Relaxed structures: MoAl4

In MoAl4, one Al atom in 24 (site 2 of 7) was replaced by Fe or Ni. All runs used one cell of 30 atoms, in which the atoms and the lattice relaxed.

MoAl4 (Cm), relaxed in PBEsol:
{"group": "Cm", "cell": {"a": 5.238, "b": 17.686, "c": 5.195, "beta": 99.9}, "sites": [["Al", "2a", 0.0118, 0.5, 0.1583], ["Al", "2a", 0.156, 0, 0.5186], ["Al", "4b", 0.0349, 0.2506, 0.0802], ["Al", "4b", 0.1689, 0.423, 0.6971], ["Al", "4b", 0.1917, 0.1236, 0.8182], ["Al", "4b", 0.2017, 0.2655, 0.5892], ["Al", "4b", 0.3293, 0.3823, 0.2262], ["Mo", "2a", 0.0013, 0, 0.0012], ["Mo", "4b", 0.3424, 0.1371, 0.3397]]}

Fe substituting for Al (site 2 of 7) in MoAl4 (Cm), 1 in 24, spin-polarized, relaxed in PBEsol:
30
Lattice="4.3623 -0.0001 5.1248 -6.0983 -0.0009 5.0599 2.6145 -8.8092 0.017" pbc="T T T"
Al 1.499 -6.605 0.966
Al 1.524 -1.34 1.505
Al 1.191 -4.111 2.107
Al 1.398 -8.807 2.475
Mo 0.244 -6.4 3.388
Mo -2.371 -2.405 3.373
Mo 2.869 -2.378 3.393
Al -2.411 -6.757 3.875
Al 2.823 -6.722 3.95
Al 0.207 -2.086 3.935
Al -0.784 -8.809 4.284
Al 1.803 -0.001 4.25
Al -3.602 -4.385 4.684
Al -0.994 -4.427 4.708
Al 1.625 -4.387 4.721
Al 4.246 -4.421 4.728
Mo 1.729 -8.808 5.114
Al 0.632 -6.641 6.072
Al -1.975 -2.173 6.056
Al 3.238 -2.199 6.073
Al -1.962 -7.479 6.586
Al 3.249 -7.448 6.648
Al 0.631 -1.354 6.636
Al -2.295 -4.698 7.181
Al 2.94 -4.686 7.224
Al 0.322 -4.125 7.205
Fe -2.275 -0.003 7.539
Mo -0.614 -6.437 8.471
Al -0.663 -2.056 8.983
Mo -1.763 -0.003 10.148

Ni substituting for Al (site 2 of 7) in MoAl4 (Cm), 1 in 24, relaxed in PBEsol:
30
Lattice="4.3623 0.0004 5.1152 -6.0854 -0.0004 5.0388 2.6112 -8.8211 0.019" pbc="T T T"
Al 1.525 -6.594 0.976
Al 1.555 -1.32 1.5
Al 1.179 -4.11 2.129
Al 1.423 -8.819 2.458
Mo 0.244 -6.417 3.392
Mo -2.362 -2.408 3.373
Mo 2.854 -2.414 3.419
Al -2.422 -6.787 3.839
Al 2.824 -6.727 3.933
Al 0.213 -2.101 3.914
Al 1.817 0.001 4.183
Al -0.772 -8.82 4.266
Al -3.598 -4.376 4.678
Al -0.994 -4.444 4.716
Al 1.614 -4.404 4.736
Al 4.236 -4.417 4.732
Mo -0.853 -0.005 5.042
Mo 6.927 -8.818 5.101
Al 0.659 -6.697 6.092
Al 3.279 -2.22 6.073
Al -1.947 -2.133 6.078
Al -1.924 -7.494 6.563
Al 3.293 -7.472 6.603
Al 0.686 -1.363 6.578
Al -2.299 -4.694 7.18
Al 2.932 -4.71 7.229
Al 0.316 -4.13 7.205
Ni 0.186 -8.82 7.428
Mo -0.617 -6.4 8.477
Al -0.67 -2.025 8.925
